Relaxed structures: HfZrN

In HfZrN, one Zr atom in 8 was replaced by Nb or Ta. All runs used one cell of 24 atoms, in which the atoms and the lattice relaxed.

Nb substituting for Zr in HfZrN (Pmn21), 1 in 8, relaxed in r2SCAN:
24
Lattice="0 5.499 -5.2537 0 -5.4628 -5.2175 -6.5001 0.0181 -5.2356" pbc="T T T"
Zr -4.876 -0.315 -11.638
N -3.255 -1.373 -10.46
Hf -1.62 -2.357 -9.299
Hf -4.882 -2.318 -9.269
Hf -4.881 3.124 -9.317
Zr -3.257 0.402 -9.044
Zr 0 0.403 -9.042
N -4.902 1.424 -7.864
N -4.872 -4.055 -7.831
N -1.628 1.426 -7.849
Hf -3.234 -3.088 -6.677
Hf 0 -3.089 -6.663
Hf -3.266 2.392 -6.695
Hf 0 2.369 -6.668
Zr -1.615 5.123 -6.457
Zr -4.885 -0.358 -6.439
Zr -1.624 -0.333 -6.402
N -3.245 -1.391 -5.224
N 0 -1.349 -5.189
N 0 4.089 -5.243
Hf -1.618 -2.336 -4.033
Zr -3.244 0.384 -3.809
Nb 0 0.398 -3.798
N -1.598 1.406 -2.628

Nb substituting for Zr in HfZrN (Pmn21), 1 in 8, relaxed in PBEsol:
24
Lattice="0 5.4426 -5.2314 0 -5.4042 -5.1925 -6.4566 0.0192 -5.212" pbc="T T T"
Zr -4.843 -0.297 -11.575
N -3.23 -1.35 -10.415
Hf -1.608 -2.342 -9.265
Hf -4.849 3.081 -9.284
Hf -4.849 -2.301 -9.233
Zr -3.233 0.39 -8.994
Zr 0 0.392 -8.992
N -4.839 -4.014 -7.798
N -4.87 1.401 -7.832
N -1.618 1.409 -7.818
Hf -3.209 -3.044 -6.654
Hf -3.248 2.379 -6.674
Hf 0 -3.04 -6.637
Hf 0 2.357 -6.648
Zr -4.852 -0.345 -6.401
Zr -1.613 -0.316 -6.363
Zr -1.605 5.078 -6.42
N -3.226 -1.37 -5.203
N 0 -1.324 -5.165
N 0 4.054 -5.222
Hf -1.608 -2.32 -4.021
Zr -3.223 0.37 -3.782
Nb 0 0.386 -3.767
N -1.587 1.382 -2.62

Ta substituting for Zr in HfZrN (Pmn21), 1 in 8, relaxed in r2SCAN:
24
Lattice="0 5.5141 -5.2449 0 -5.4688 -5.1995 -6.4914 0.0226 -5.2222" pbc="T T T"
Zr -4.867 -0.314 -11.617
N -3.248 -1.369 -10.434
Hf -1.617 -2.342 -9.266
Hf -4.875 3.15 -9.289
Hf -4.875 -2.303 -9.229
Zr -3.256 0.418 -9.032
Zr 0 0.424 -9.028
N -4.915 1.424 -7.857
N -4.865 -4.056 -7.807
N -1.626 1.436 -7.829
Hf -3.22 -3.099 -6.653
Hf -3.272 2.393 -6.675
Hf 0 -3.089 -6.625
Hf 0 2.358 -6.63
Zr -1.609 5.124 -6.458
Zr -4.882 -0.368 -6.435
Zr -1.625 -0.337 -6.394
N -3.244 -1.391 -5.212
N 0 -1.328 -5.159
N 0 4.104 -5.232
Hf -1.617 -2.326 -4.007
Zr -3.235 0.396 -3.81
Ta 0 0.419 -3.799
N -1.576 1.401 -2.635

Ta substituting for Zr in HfZrN (Pmn21), 1 in 8, relaxed in PBEsol:
24
Lattice="0 5.4567 -5.2222 0 -5.4118 -5.1769 -6.4495 0.0224 -5.1995" pbc="T T T"
Zr -4.836 -0.3 -11.556
N -3.224 -1.349 -10.392
Hf -4.844 3.105 -9.256
Hf -4.842 -2.29 -9.197
Hf -1.605 -2.33 -9.234
Zr -3.234 0.403 -8.983
Zr 0 0.411 -8.979
N -4.833 -4.018 -7.776
N -4.881 1.401 -7.823
N -1.617 1.417 -7.799
Hf -3.253 2.378 -6.654
Hf -3.197 -3.056 -6.631
Hf 0 -3.042 -6.603
Hf 0 2.348 -6.613
Zr -4.85 -0.355 -6.396
Zr -1.614 -0.322 -6.356
Zr -1.6 5.079 -6.418
N -3.225 -1.371 -5.192
N 0 4.068 -5.211
N 0 -1.31 -5.141
Hf -1.608 -2.312 -3.998
Zr -3.215 0.381 -3.783
Ta 0 0.403 -3.77
N -1.569 1.379 -2.624
